Relaxed structures: Ti5Mo

One point defect at a time was put into Ti5Mo: Ti vacancy (13-fold site); Mo vacancy. The perfect cell has 36 atoms. Its lattice was held, and the atoms relaxed.

Ti5Mo (P-1), relaxed in r2SCAN:
{"group": "P-1", "cell": {"a": 2.871, "b": 5.425, "c": 6.926, "alpha": 77.24, "beta": 78.59, "gamma": 75.77}, "sites": [["Mo", "1e", 0.5, 0.5, 0], ["Ti", "1a", 0, 0, 0], ["Ti", "2i", 0.2229, 0.1861, 0.3297], ["Ti", "2i", 0.4641, 0.3355, 0.6791]]}

Ti5Mo (P-1), relaxed in PBEsol:
{"group": "P-1", "cell": {"a": 2.832, "b": 5.368, "c": 6.853, "alpha": 77.13, "beta": 78.73, "gamma": 76.07}, "sites": [["Mo", "1e", 0.5, 0.5, 0], ["Ti", "1a", 0, 0, 0], ["Ti", "2i", 0.2197, 0.1847, 0.3298], ["Ti", "2i", 0.4616, 0.3335, 0.6777]]}

A neutral Ti vacancy (13-fold site) in Ti5Mo (P-1), 36-atom cell, relaxed in r2SCAN:
35
Lattice="-2.9055 4.016 -6.6851 8.6122 0.012 0.0089 -2.688 -6.5013 -6.6717" pbc="T T T"
Ti -4.041 -3.562 -11.228
Ti -1.384 -1.181 -11.167
Ti 1.483 -1.149 -11.183
Ti 4.373 -5.075 -8.897
Ti 0.169 -2.607 -8.901
Ti 3.023 -2.618 -8.873
Ti -0.019 0.092 -8.857
Ti 1.485 -5.103 -8.763
Ti -2.657 -2.669 -8.775
Ti -2.906 0.112 -8.811
Ti 2.872 0.174 -8.766
Ti -1.334 -5.126 -8.741
Mo 5.131 -3.859 -6.692
Ti 1.503 -1.22 -6.667
Ti 4.379 -1.209 -6.656
Mo -2.106 1.43 -6.665
Mo 0.727 1.395 -6.686
Mo 3.622 1.387 -6.699
Ti 0.038 3.944 -6.711
Ti 2.843 4.007 -6.693
Ti 5.901 -6.473 -6.649
Mo -0.701 -3.939 -6.64
Mo 2.241 -3.888 -6.637
Ti -1.362 -1.247 -6.646
Ti 0.19 -2.579 -4.556
Ti 5.94 -2.62 -4.576
Ti 3.054 -2.64 -4.548
Ti 2.836 0.139 -4.466
Ti 5.733 0.178 -4.469
Ti 1.497 2.625 -4.505
Ti 4.366 2.623 -4.522
Ti -0.05 0.203 -4.447
Ti 7.316 -1.367 -2.275
Ti 1.539 -1.438 -2.195
Ti 4.417 -1.39 -2.22

A neutral Ti vacancy (13-fold site) in Ti5Mo (P-1), 36-atom cell, relaxed in PBEsol:
35
Lattice="-2.8718 3.975 -6.6057 8.4947 -0.0074 0.0049 -2.6336 -6.4462 -6.6094" pbc="T T T"
Ti -3.957 -3.47 -11.11
Ti 1.467 -1.173 -11.06
Ti -1.4 -1.181 -11.05
Ti 4.305 -5.049 -8.835
Ti 0.195 -2.596 -8.826
Ti 3.005 -2.599 -8.784
Ti -0.04 0.065 -8.758
Ti -1.323 -5.101 -8.661
Ti 1.469 -5.087 -8.694
Ti -2.591 -2.646 -8.682
Ti -2.882 0.089 -8.73
Ti 2.811 0.137 -8.67
Ti 5.843 -6.43 -6.589
Mo -0.65 -3.905 -6.575
Mo 2.222 -3.87 -6.579
Mo 5.06 -3.849 -6.638
Ti -1.335 -1.247 -6.572
Ti 1.487 -1.236 -6.597
Ti 4.325 -1.223 -6.587
Mo -2.08 1.407 -6.587
Mo 0.713 1.367 -6.608
Mo 3.574 1.359 -6.624
Ti 0.025 3.911 -6.644
Ti 2.801 3.956 -6.614
Ti 5.892 -2.66 -4.524
Ti 3.041 -2.625 -4.487
Ti 0.213 -2.544 -4.496
Ti 4.332 2.582 -4.463
Ti 2.781 0.124 -4.416
Ti 5.642 0.124 -4.426
Ti -0.059 0.204 -4.398
Ti 1.479 2.608 -4.447
Ti 7.231 -1.367 -2.254
Ti 1.531 -1.435 -2.172
Ti 4.377 -1.394 -2.197

A neutral Mo vacancy in Ti5Mo (P-1), 36-atom cell, relaxed in r2SCAN (doubtful: the result may have an error that comes from the set-up or the analysis):
{"group": "P-1", "cell": {"a": 8.322, "b": 8.612, "c": 9.696, "alpha": 73.81, "beta": 70.98, "gamma": 69.56}, "sites": [["Mo", "1g", 0, 0.5, 0.5], ["Mo", "2i", 0.0019, 0.8353, 0.4954], ["Mo", "2i", 0.4954, 0.6786, 0.0018], ["Ti", "2i", 0.0719, 0.8191, 0.7458], ["Ti", "2i", 0.0763, 0.4844, 0.7439], ["Ti", "2i", 0.0904, 0.1502, 0.7435], ["Ti", "2i", 0.1614, 0.8635, 0.9921], ["Ti", "2i", 0.1821, 0.53, 0.9931], ["Ti", "2i", 0.204, 0.1918, 0.9958], ["Ti", "2i", 0.2435, 0.2546, 0.2586], ["Ti", "2i", 0.249, 0.5843, 0.2494], ["Ti", "2i", 0.2491, 0.9124, 0.2474], ["Ti", "2i", 0.3189, 0.6344, 0.5088], ["Ti", "2i", 0.3241, 0.9658, 0.5071], ["Ti", "2i", 0.3259, 0.2999, 0.5104], ["Ti", "2i", 0.4196, 0.3548, 0.7512], ["Ti", "2i", 0.4205, 0.6833, 0.761], ["Ti", "2i", 0.4333, 0.0048, 0.773]]}

A neutral Mo vacancy in Ti5Mo (P-1), 36-atom cell, relaxed in PBEsol (doubtful: the result may have an error that comes from the set-up or the analysis):
{"group": "P-1", "cell": {"a": 8.227, "b": 8.495, "c": 9.601, "alpha": 74.09, "beta": 71.09, "gamma": 69.52}, "sites": [["Mo", "1g", 0, 0.5, 0.5], ["Mo", "2i", 0.0014, 0.8362, 0.4951], ["Mo", "2i", 0.4962, 0.6736, 0.0012], ["Ti", "2i", 0.0708, 0.821, 0.747], ["Ti", "2i", 0.0763, 0.4859, 0.7449], ["Ti", "2i", 0.092, 0.1508, 0.745], ["Ti", "2i", 0.1612, 0.8646, 0.993], ["Ti", "2i", 0.1802, 0.5312, 0.9935], ["Ti", "2i", 0.206, 0.1915, 0.997], ["Ti", "2i", 0.2435, 0.2553, 0.2586], ["Ti", "2i", 0.2486, 0.5846, 0.2495], ["Ti", "2i", 0.2502, 0.9129, 0.2458], ["Ti", "2i", 0.3201, 0.6332, 0.5084], ["Ti", "2i", 0.3249, 0.9647, 0.5057], ["Ti", "2i", 0.3256, 0.299, 0.5095], ["Ti", "2i", 0.4199, 0.3524, 0.7499], ["Ti", "2i", 0.4204, 0.6827, 0.7592], ["Ti", "2i", 0.4349, 0.0025, 0.7751]]}
